Relaxed structures: CsNC

Films of CsNC with (010) faces were cut to different thicknesses. Each has the bulk's composition, and bare surfaces. Indices refer to the conventional cell of the ordered crystal (Amm2). The in-plane lattice was held at the bulk's, and all atoms relaxed.

The (010) surface of CsNC (Amm2), 8.6 Å film, relaxed in r2SCAN:
9
Lattice="6.5477 0 0 0 4.0419 0 0 0 18.7495" pbc="T T F"
C 2.724 2.021 6.418
Cs 6.43 0 6.567
N 3.886 2.021 6.562
Cs 3.225 0 9.375
N 0.665 2.021 9.375
C 6.043 2.021 9.375
Cs 6.43 0 12.183
N 3.886 2.021 12.187
C 2.724 2.021 12.332

The (010) surface of CsNC (Amm2), 8.6 Å film, relaxed in PBEsol:
9
Lattice="6.4209 0 0 0 3.9862 0 0 0 18.7495" pbc="T T F"
C 2.652 1.993 6.465
Cs 6.314 0 6.593
N 3.825 1.993 6.57
Cs 3.167 0 9.375
N 0.661 1.993 9.375
C 5.904 1.993 9.375
Cs 6.314 0 12.157
N 3.825 1.993 12.179
C 2.652 1.993 12.284

The (010) surface of CsNC (Amm2), 8.6 Å film, relaxed in r2SCAN+D4:
9
Lattice="6.525 0 0 0 4.0211 0 0 0 18.7495" pbc="T T F"
C 2.706 2.011 6.403
Cs 6.407 0 6.565
N 3.864 2.011 6.573
Cs 3.225 0 9.375
N 0.676 2.011 9.375
C 6.032 2.011 9.375
Cs 6.407 0 12.184
N 3.864 2.011 12.177
C 2.706 2.011 12.346

The (010) surface of CsNC (Amm2), 11.5 Å film, relaxed in r2SCAN:
12
Lattice="6.5477 0 0 0 4.0419 0 0 0 21.6242" pbc="T T F"
C 2.772 2.021 6.374
Cs 6.47 0 6.556
N 3.926 2.021 6.57
N 0.586 2.021 9.213
Cs 3.173 0 9.304
C 5.989 2.021 9.459
C 2.715 2.021 12.165
Cs 6.447 0 12.32
N 3.86 2.021 12.411
Cs 3.196 0 15.068
N 0.653 2.021 15.054
C 6.046 2.021 15.251

The (010) surface of CsNC (Amm2), 11.5 Å film, relaxed in PBEsol:
12
Lattice="6.4209 0 0 0 3.9862 0 0 0 21.6242" pbc="T T F"
C 2.721 1.993 6.436
Cs 6.376 0 6.59
N 3.889 1.993 6.593
N 0.554 1.993 9.196
Cs 3.096 0 9.319
C 5.837 1.993 9.496
C 2.626 1.993 12.129
Cs 6.306 0 12.305
N 3.765 1.993 12.429
Cs 3.166 0 15.034
N 0.678 1.993 15.031
C 5.932 1.993 15.188

The (010) surface of CsNC (Amm2), 11.5 Å film, relaxed in r2SCAN+D4:
12
Lattice="6.525 0 0 0 4.0211 0 0 0 21.6242" pbc="T T F"
C 2.756 2.011 6.359
Cs 6.445 0 6.555
N 3.903 2.011 6.595
N 0.589 2.011 9.201
Cs 3.169 0 9.317
C 5.975 2.011 9.471
C 2.713 2.011 12.154
Cs 6.431 0 12.307
N 3.851 2.011 12.423
N 0.64 2.011 15.029
Cs 3.183 0 15.069
C 6.019 2.011 15.266

The (010) surface of CsNC (Amm2), 14.4 Å film, relaxed in r2SCAN:
15
Lattice="6.5477 0 0 0 4.0419 0 0 0 24.499" pbc="T T F"
C 2.784 2.021 6.368
Cs 6.484 0 6.54
N 3.94 2.021 6.556
N 0.633 2.021 9.228
Cs 3.203 0 9.312
C 6.026 2.021 9.416
Cs 6.374 0 12.249
C 2.622 2.021 12.249
N 3.793 2.021 12.249
C 6.026 2.021 15.083
Cs 3.203 0 15.187
N 0.633 2.021 15.271
N 3.94 2.021 17.943
Cs 6.484 0 17.959
C 2.784 2.021 18.131

The (010) surface of CsNC (Amm2), 14.4 Å film, relaxed in PBEsol:
15
Lattice="6.4209 0 0 0 3.9862 0 0 0 24.499" pbc="T T F"
C 2.742 1.993 6.443
Cs 6.398 0 6.59
N 3.91 1.993 6.592
N 0.618 1.993 9.228
Cs 3.138 0 9.338
C 5.885 1.993 9.461
Cs 6.211 0 12.249
C 2.51 1.993 12.249
N 3.687 1.993 12.249
C 5.885 1.993 15.038
Cs 3.138 0 15.161
N 0.618 1.993 15.271
Cs 6.398 0 17.909
N 3.91 1.993 17.907
C 2.742 1.993 18.056

The (010) surface of CsNC (Amm2), 14.4 Å film, relaxed in r2SCAN+D4:
15
Lattice="6.525 0 0 0 4.0211 0 0 0 24.499" pbc="T T F"
C 2.754 2.011 6.368
Cs 6.448 0 6.554
N 3.904 2.011 6.585
Cs 3.202 0 9.333
N 0.643 2.011 9.251
C 6.011 2.011 9.424
Cs 6.371 0 12.249
C 2.631 2.011 12.249
N 3.8 2.011 12.249
C 6.011 2.011 15.075
Cs 3.202 0 15.166
N 0.643 2.011 15.248
Cs 6.448 0 17.945
N 3.904 2.011 17.914
C 2.754 2.011 18.131

The (010) surface of CsNC (Amm2), 17.2 Å film, relaxed in r2SCAN:
18
Lattice="6.5477 0 0 0 4.0419 0 0 0 27.3737" pbc="T T F"
C 2.817 2.021 6.337
Cs 6.514 0 6.521
N 3.967 2.021 6.557
N 0.649 2.021 9.179
Cs 3.223 0 9.288
C 6.052 2.021 9.421
C 2.626 2.021 12.217
N 3.796 2.021 12.243
Cs 6.371 0 12.258
Cs 3.097 0 15.116
N 0.522 2.021 15.13
C 5.899 2.021 15.157
C 2.778 2.021 17.953
Cs 6.496 0 18.085
N 3.923 2.021 18.195
N 0.693 2.021 20.817
Cs 3.24 0 20.853
C 6.09 2.021 21.037

The (010) surface of CsNC (Amm2), 17.2 Å film, relaxed in PBEsol:
18
Lattice="6.4209 0 0 0 3.9862 0 0 0 27.3737" pbc="T T F"
C 2.744 1.993 6.427
Cs 6.398 0 6.577
N 3.911 1.993 6.591
N 0.582 1.993 9.183
Cs 3.12 0 9.321
C 5.863 1.993 9.481
C 2.624 1.993 12.148
Cs 6.296 0 12.264
N 3.776 1.993 12.394
N 0.566 1.993 14.98
Cs 3.085 0 15.11
C 5.835 1.993 15.226
C 2.653 1.993 17.893
Cs 6.331 0 18.052
N 3.792 1.993 18.191
Cs 3.188 0 20.797
N 0.7 1.993 20.783
C 5.955 1.993 20.946

The (010) surface of CsNC (Amm2), 17.2 Å film, relaxed in r2SCAN+D4:
18
Lattice="6.525 0 0 0 4.0211 0 0 0 27.3737" pbc="T T F"
C 2.797 2.011 6.351
Cs 6.486 0 6.544
N 3.943 2.011 6.589
N 0.654 2.011 9.207
Cs 3.218 0 9.32
C 6.033 2.011 9.44
C 2.617 2.011 12.227
N 3.786 2.011 12.249
Cs 6.354 0 12.263
Cs 3.092 0 15.11
N 0.524 2.011 15.125
C 5.879 2.011 15.147
C 2.771 2.011 17.934
Cs 6.48 0 18.054
N 3.917 2.011 18.166
Cs 3.223 0 20.83
N 0.68 2.011 20.784
C 6.059 2.011 21.023
